Relaxed structures: Fe4SnGe7

Biaxial strain was applied to Fe4SnGe7 in the (100) plane. Positive strain is tensile. Indices refer to the conventional cell of the ordered crystal (Amm2). On the tetragonal axes of the simpler crystal in which Ge and Sn aren't told apart, (100) is of the type {001}. The atoms and the rest of the lattice relaxed, so that the only stress is the imposed one.

Fe4SnGe7 (Amm2), -2% biaxial strain in the (100) plane, spin-polarized, relaxed in PBEsol (GPAW):
{"group": "Amm2", "cell": {"a": 4.993, "b": 8.23, "c": 8.151}, "sites": [["Fe", "8f", 0.2454, 0.2443, 0.7521], ["Ge", "2a", 0, 0, 0.3467], ["Ge", "2a", 0, 0, 0.6567], ["Ge", "2b", 0.5, 0, 0.8305], ["Ge", "4d", 0, 0.1575, 0.002], ["Ge", "4e", 0.5, 0.1568, 0.4995], ["Sn", "2b", 0.5, 0, 0.1546]]}

Fe4SnGe7 (Amm2), -1% biaxial strain in the (100) plane, spin-polarized, relaxed in PBEsol (GPAW):
{"group": "Amm2", "cell": {"a": 4.96, "b": 8.314, "c": 8.235}, "sites": [["Fe", "8f", 0.2456, 0.2443, 0.2479], ["Ge", "2a", 0, 0, 0.3433], ["Ge", "2a", 0, 0, 0.6526], ["Ge", "2b", 0.5, 0, 0.1689], ["Ge", "4d", 0, 0.1576, 0.9982], ["Ge", "4e", 0.5, 0.1566, 0.5006], ["Sn", "2b", 0.5, 0, 0.8458]]}

Fe4SnGe7 (Amm2), +1% biaxial strain in the (100) plane, spin-polarized, relaxed in PBEsol (GPAW):
{"group": "Amm2", "cell": {"a": 4.906, "b": 8.482, "c": 8.401}, "sites": [["Fe", "8f", 0.2462, 0.2443, 0.7519], ["Ge", "2a", 0, 0, 0.3485], ["Ge", "2a", 0, 0, 0.6571], ["Ge", "2b", 0.5, 0, 0.8318], ["Ge", "4d", 0, 0.1582, 0.0012], ["Ge", "4e", 0.5, 0.1565, 0.4994], ["Sn", "2b", 0.5, 0, 0.1537]]}

Fe4SnGe7 (Amm2), +2% biaxial strain in the (100) plane, spin-polarized, relaxed in PBEsol (GPAW):
{"group": "Amm2", "cell": {"a": 4.884, "b": 8.566, "c": 8.484}, "sites": [["Fe", "8f", 0.2465, 0.2443, 0.7518], ["Ge", "2a", 0, 0, 0.3489], ["Ge", "2a", 0, 0, 0.6574], ["Ge", "2b", 0.5, 0, 0.832], ["Ge", "4d", 0, 0.1587, 0.001], ["Ge", "4e", 0.5, 0.1566, 0.4994], ["Sn", "2b", 0.5, 0, 0.1536]]}

Fe4SnGe7 (Amm2), +2% biaxial strain in the (100) plane, other dimensions held, spin-polarized, relaxed in PBEsol (GPAW):
{"group": "Amm2", "cell": {"a": 4.93, "b": 8.566, "c": 8.484}, "sites": [["Fe", "8f", 0.2463, 0.2443, 0.7518], ["Ge", "2a", 0, 0, 0.3488], ["Ge", "2a", 0, 0, 0.6574], ["Ge", "2b", 0.5, 0, 0.8317], ["Ge", "4d", 0, 0.1585, 0.0011], ["Ge", "4e", 0.5, 0.1566, 0.4994], ["Sn", "2b", 0.5, 0, 0.1537]]}
